Relaxed structures: InBi

In InBi, every In atom was replaced by Ga, Au or Tl. Each began in the structure of InBi, and the atoms and the lattice relaxed within its symmetry.

TlBi (P4/mmm), relaxed in PBEsol (GPAW):
{"group": "P4/mmm", "cell": {"a": 3.402, "c": 5.146}, "sites": [["Bi", "1d", 0.5, 0.5, 0.5], ["Tl", "1a", 0, 0, 0]]}
